Crystal record: Ir2Br3Cl3 (C2/m)

This crystal was modelled from IrCl3 (C2/m) by making a 2 + 2 superlattice of Cl and Br (001) planes.

The geometry is from r2SCAN+D3(BJ) (our DFT code, 500 eV cutoff) under symmetry constraints. Single-point runs followed with the hybrid HSE06@PBE (GPAW). Values from PBE+D3(BJ) (our DFT code) follow a separate relaxation.

Computing times, on virtual CPUs of a shared Intel Xeon (Granite Rapids) server
Method | k-points | One run
r2SCAN+D3(BJ) (our DFT code) | 5×5×2 | 2.5 min on 2 CPUs
r2SCAN+D3(BJ) (VASP) | 5×5×2 | not given
PBE+D3(BJ) (our DFT code) | 5×5×2 | 2.1 min on 1 CPU
r2SCAN (VASP) | 5×5×2 | not given
HSE06@PBE (GPAW) | 3×3×1 | not given
One run is the wall time to compute the 16-atom cell from scratch, at fixed geometry with those k-points, plus any analysis of its bands, orbitals and charges, which differs between methods.

The HSE06@PBE k-mesh misses a band edge, which was reached by a step of 0.16 eV along the r2SCAN+D3(BJ) bands. Spin-orbit coupling is left out of the properties listed below, though the crystal holds Ir. The formation energy's elemental references include the Br2 molecule. In r2SCAN+D3(BJ), the conduction edge lies off the points of symmetry and was only roughly located, which at times puts the electron mass 10% or more off.

{"space_group": "C2/m (No. 12)", "abc_angstrom": [6.212, 10.762, 11.886], "angles": [90, 101.09, 90], "sites": [["Br", "8j", 0.12, 0.3308, 0.359], ["Cl", "8j", 0.3864, 0.3178, 0.1294], ["Br", "4i", 0.1281, 0, 0.3595], ["Cl", "4i", 0.3383, 0, 0.1282], ["Ir", "8j", 0.2454, 0.1666, 0.2406]]}

Property | r2SCAN+D3(BJ) | HSE06@PBE | PBE+D3(BJ)
Band gap (eV) | 1.91 | 2.91 | 1.51
Formation energy (eV/atom) | −0.666 | n/a | −0.526
Volume per atom (Å³) | 24.37 | n/a | 24.38
Bulk modulus (GPa) | n/a | n/a | 26
Harmonic-mean electron mass (m_e) | 1.273 | n/a | 1.199
Harmonic-mean hole mass (m_e) | 1.41 | n/a | 1.45

In r2SCAN+D3(BJ) the gap is nearly direct in this ordered cell; the valence edge is mainly Ir d and Br p.

At 0 K, PBE+D3(BJ) finds no imaginary vibration at the zone centre.